Relaxed structures: Li2TaNbO6

Biaxial strain was applied to Li2TaNbO6 in the (0001) plane. Positive strain is tensile. The atoms and the rest of the lattice relaxed, so that the only stress is the imposed one.

Li2TaNbO6 (R3), +0.75% biaxial strain in the (0001) plane, relaxed in PBE (VASP):
{"group": "R3", "cell": {"a": 5.228, "c": 13.902}, "sites": [["Li", "3a", 0, 0, 0.2227], ["Li", "3a", 0, 0, 0.7179], ["Nb", "3a", 0, 0, 0.5013], ["O", "9b", 0.0082, 0.6232, 0.7686], ["O", "9b", 0.0095, 0.384, 0.2689], ["Ta", "3a", 0, 0, 0.0021]]}

Li2TaNbO6 (R3), +1.5% biaxial strain in the (0001) plane, relaxed in PBE (VASP):
{"group": "R3", "cell": {"a": 5.266, "c": 13.847}, "sites": [["Li", "3a", 0, 0, 0.2231], ["Li", "3a", 0, 0, 0.7181], ["Nb", "3a", 0, 0, 0.5011], ["O", "9b", 0.0078, 0.6198, 0.7685], ["O", "9b", 0.009, 0.3868, 0.2688], ["Ta", "3a", 0, 0, 0.002]]}

Li2TaNbO6 (R3), +2.25% biaxial strain in the (0001) plane, relaxed in PBE (VASP):
{"group": "R3", "cell": {"a": 5.305, "c": 13.796}, "sites": [["Li", "3a", 0, 0, 0.282], ["Li", "3a", 0, 0, 0.7767], ["Nb", "3a", 0, 0, 0.499], ["O", "9b", 0.0566, 0.342, 0.0645], ["O", "9b", 0.058, 0.7172, 0.5648], ["Ta", "3a", 0, 0, 0.9981]]}

Li2TaNbO6 (R3), +2.25% biaxial strain in the (0001) plane, other dimensions held, relaxed in PBE (VASP):
{"group": "R3", "cell": {"a": 5.305, "c": 13.961}, "sites": [["Li", "3a", 0, 0, 0.2837], ["Li", "3a", 0, 0, 0.7778], ["Nb", "3a", 0, 0, 0.4991], ["O", "9b", 0.058, 0.3417, 0.064], ["O", "9b", 0.0597, 0.7193, 0.5643], ["Ta", "3a", 0, 0, 0.9981]]}
